Relaxed structures: W3MoTe8

In W3MoTe8, every Te atom was replaced by S or Se. Each began in the structure of W3MoTe8, and the atoms and the lattice relaxed within its symmetry.

W3MoS8 (Pm), relaxed in PBE+D3(BJ) (GPAW):
{"group": "Pm", "cell": {"a": 5.685, "b": 3.19, "c": 11.681, "beta": 90.05}, "sites": [["Mo", "1b", 0.3938, 0.5, 0.0011], ["S", "1a", 0.225, 0, 0.3948], ["S", "1a", 0.2767, 0, 0.8605], ["S", "1a", 0.6151, 0, 0.1203], ["S", "1a", 0.8892, 0, 0.6552], ["S", "1b", 0.1121, 0.5, 0.1547], ["S", "1b", 0.387, 0.5, 0.6205], ["S", "1b", 0.7205, 0.5, 0.3596], ["S", "1b", 0.7751, 0.5, 0.8948], ["W", "1a", 0.606, 0, 0.5014], ["W", "1a", 0.9937, 0, 0.0139], ["W", "1b", 0.0058, 0.5, 0.5137]]}
